BaCuNiF7 (C2)

The starting structure is that of BaCuFeF7 (C2), with Fe replaced by Ni.

Method
VASP relaxed the atoms and the lattice in PBE+U, with PBE PAW potentials (F, Ni_pv, Cu, Ba_sv_GW), a 520 eV cutoff, Gaussian smearing of 0.05 eV, U = 6.2 eV on Ni d and 3×3×5 k-points along the computed cell's own vectors. r2SCAN was run once at that geometry, with no U, from the same starting spins. The spins are collinear and spin–orbit coupling is left out, so no moment has an orbital part. An atom's moment is the part within a sphere round it, so the atoms' moments needn't add up to the cell's. In a test, such moments on V to Ni lay typically 0.2 to 0.4 μB from measured ordered moments. In a test, a search of spin orders like the one below ended with antiparallel spins for three in four known antiferromagnets, and with parallel ones for seven in eight ferromagnets.

Computing times, on virtual CPUs of a shared server
Method | k-points | Work | Runs | Total CPU time
PBE+U (VASP) | 3×3×5 | 1 cell of 20 atoms, relaxed | 14 | 26 h
r2SCAN (VASP) | 3×3×5 | 1 cell of 20 atoms, fixed geometry | 1 | 3 h
A total includes any relaxation, mostly from another method's geometry, and further runs for band edges, spin states, other properties or references, whose cells and meshes can differ.

The PBE+U formation energy is against the pure elements, each relaxed by the same method but with no U on Ni. It includes the fitted corrections of Wang et al. (2021) that the Materials Project uses: −0.462 eV for each F and −2.541 eV for each Ni. In a test on known compounds, such values lay typically 0.05 eV per atom from measured enthalpies, and over 0.18 in one case of ten. It doesn't show whether the crystal is stable against other compounds.

Results
Property | Method and value
Net spin moment of the 20-atom cell | PBE+U gives 0.00 μB, r2SCAN gives 0.00 μB
Formation energy | PBE+U gives −2.680 eV/atom
Volume | PBE+U gives 13.34 Å³ per atom

In PBE+U the state given has antiparallel spins that cancel, and a gap at the computed k-points. Its spins started with sizes of 1 μB on Ni and 1 μB on Cu. The crystal was first relaxed from a start with parallel spins, and two other patterns of signs were then tried at that geometry. The lower lay 25 meV per atom of Cu or Ni below the first state, so it was relaxed in its turn and is the one given. The first had parallel spins, with a net moment of 8.00 μB for this cell. An order that wasn't tried may lie lower. The relaxation kept the symmetry of the atoms and their starting spins. Any distortions of under 0.02 Å were then averaged out.

Structure
The crystal is monoclinic (C2). Its 20-atom cell in JSON:
{"lattice_angstrom": [[5.4215, -4.9642, 0.1036], [5.4215, 4.9642, 0.1036], [-2.6551, 0.0, 4.9049]], "species": ["F", "F", "F", "F", "F", "F", "F", "F", "F", "F", "F", "F", "F", "F", "Ni", "Ni", "Cu", "Cu", "Ba", "Ba"], "fractional": [[0.6786, 0.5869, 0.2643], [0.4131, 0.3214, 0.7357], [0.3346, 0.4187, 0.2391], [0.5813, 0.6654, 0.7609], [0.0349, 0.478, 0.4862], [0.522, 0.9651, 0.5138], [0.9671, 0.5436, 0.0296], [0.4564, 0.0329, 0.9704], [0.8207, 0.9141, 0.2486], [0.0859, 0.1793, 0.7514], [0.1778, 0.0771, 0.2675], [0.9229, 0.8222, 0.7325], [0.1898, 0.8102, 0.5], [0.8088, 0.1912, 0.0], [0.0802, 0.2996, 0.133], [0.7004, 0.9198, 0.867], [0.9257, 0.7001, 0.3696], [0.2999, 0.0743, 0.6304], [0.6785, 0.3215, 0.5], [0.3214, 0.6786, 0.0]]}

Spin moments in μB, in the same order of atoms:
PBE+U: 0.16 −0.16 0.02 −0.02 0.14 −0.14 0.13 −0.13 0.11 −0.11 −0.12 0.12 0.00 0.00 1.81 −1.81 1.02 −1.02 0.00 0.00
r2SCAN: 0.15 −0.15 0.04 −0.04 0.14 −0.14 0.13 −0.13 0.09 −0.09 −0.10 0.10 0.00 0.00 1.67 −1.67 1.08 −1.08 0.00 0.00